Crystal record: Ag2SiO3 (Pmmn)

This crystal was built from Ag2CO3 (P21/m) by replacing C by Si.

Method
We optimised the atoms and lattice with plane-wave PBEsol, keeping the symmetry. For comparison we relaxed it with r2SCAN.

Computing times, on virtual CPUs of a shared Intel Xeon (Granite Rapids) server
Method | k-points | One run
PBEsol | 11×4×7 | 1.7 min on 1 CPU
r2SCAN | 11×4×7 | 4.5 min on 1 CPU
One run is the wall time to compute the 12-atom cell from scratch, at fixed geometry with those k-points, plus any analysis of its bands, orbitals and charges, which differs between methods.

The cell's proportions changed by 24% as it relaxed. The density of states is a broadened average over interpolated bands, and can be 20% or more from the value at the Fermi level itself. The orbitals' densities at the program's own Fermi level add up to more than the PBEsol density of states. Two such values in three are over 10% too low, and some by half.

Properties
Property | PBEsol | r2SCAN
Band gap (eV) | 0.00 | 0.29
Formation energy (eV/atom) | −1.306 | n/a
Volume per atom (Å³) | 12.60 | 12.81
Bulk modulus (GPa) | 115 | n/a
Density of states within 0.4 eV of E_F (states/eV per atom) | 0.08 | n/a
Shear modulus (GPa) | 30 | n/a
Debye temperature from elasticity (K) | 314 | n/a
Highest phonon at Γ (cm⁻¹) | 1049 | 1098

It has no band gap in PBEsol, and the states at the Fermi level are mainly Ag d and O p. The machine-learned potential MACE-MPA-0 has no result, as it relaxes the parent to another structure.

Stability
At 0 K, PBEsol finds no imaginary vibration at the zone centre.

Structure
The crystal is orthorhombic (Pmmn). Its primitive cell in extended XYZ format, in Å:
12
Lattice="2.8961 0 0.0919 0 10.7102 0 -0.1546 0 4.8714" pbc="T T T"
Si 2.055 8.033 3.743
Si 0.686 2.678 1.221
O 0.66 1.311 2.056
O 2.082 6.666 2.908
O 0.577 8.033 4.663
O 2.165 2.678 0.3
O 0.66 4.044 2.056
O 2.082 9.399 2.908
Ag 0.691 6.019 1.053
Ag 2.05 0.664 3.91
Ag 2.05 4.691 3.91
Ag 0.691 10.046 1.053